Relaxed structures: GdPtAl4Ge2

In GdPtAl4Ge2, a fraction x of the Pt atoms was replaced by Cu. Every composition used one cell of 16 atoms with 2 of these sites, and the atoms and the lattice relaxed.

GdPtAl4Ge2 (C2/m), spin-polarized, relaxed in PBEsol:
{"group": "C2/m", "cell": {"a": 7.184, "b": 4.152, "c": 10.633, "beta": 103.08}, "sites": [["Al", "4i", 0.081, 0.5, 0.7435], ["Al", "4i", 0.1919, 0, 0.5754], ["Gd", "2a", 0, 0, 0], ["Ge", "4i", 0.222, 0.5, 0.165], ["Pt", "2d", 0, 0.5, 0.5]]}

GdPtAl4Ge2 (C2/m), spin-polarized, relaxed in r2SCAN:
{"group": "C2/m", "cell": {"a": 7.204, "b": 4.16, "c": 10.738, "beta": 102.98}, "sites": [["Al", "4i", 0.0799, 0.5, 0.7406], ["Al", "4i", 0.1915, 0, 0.574], ["Gd", "2a", 0, 0, 0], ["Ge", "4i", 0.2232, 0.5, 0.1687], ["Pt", "2d", 0, 0.5, 0.5]]}

Gd2CuPtAl8Ge4 (C2/m), spin-polarized, relaxed in r2SCAN:
{"group": "C2/m", "cell": {"a": 20.869, "b": 4.145, "c": 7.176, "beta": 96.65}, "sites": [["Al", "4i", 0.0352, 0.5, 0.3481], ["Al", "4i", 0.0363, 0, 0.8429], ["Al", "4i", 0.1183, 0, 0.539], ["Al", "4i", 0.121, 0.5, 0.0395], ["Cu", "2c", 0, 0, 0.5], ["Gd", "4i", 0.2487, 0, 0.2496], ["Ge", "4i", 0.164, 0.5, 0.3905], ["Ge", "4i", 0.1655, 0, 0.8852], ["Pt", "2b", 0, 0.5, 0]]}

GdCuAl4Ge2 (C2/m), spin-polarized, relaxed in PBEsol:
{"group": "C2/m", "cell": {"a": 7.133, "b": 4.121, "c": 10.426, "beta": 103.25}, "sites": [["Al", "4i", 0.0801, 0.5, 0.7407], ["Al", "4i", 0.1901, 0, 0.5701], ["Cu", "2d", 0, 0.5, 0.5], ["Gd", "2a", 0, 0, 0], ["Ge", "4i", 0.2231, 0.5, 0.169]]}

GdCuAl4Ge2 (C2/m), spin-polarized, relaxed in r2SCAN:
{"group": "C2/m", "cell": {"a": 7.144, "b": 4.131, "c": 10.526, "beta": 103.16}, "sites": [["Al", "4i", 0.0792, 0.5, 0.738], ["Al", "4i", 0.1897, 0, 0.5691], ["Cu", "2d", 0, 0.5, 0.5], ["Gd", "2a", 0, 0, 0], ["Ge", "4i", 0.2244, 0.5, 0.1725]]}
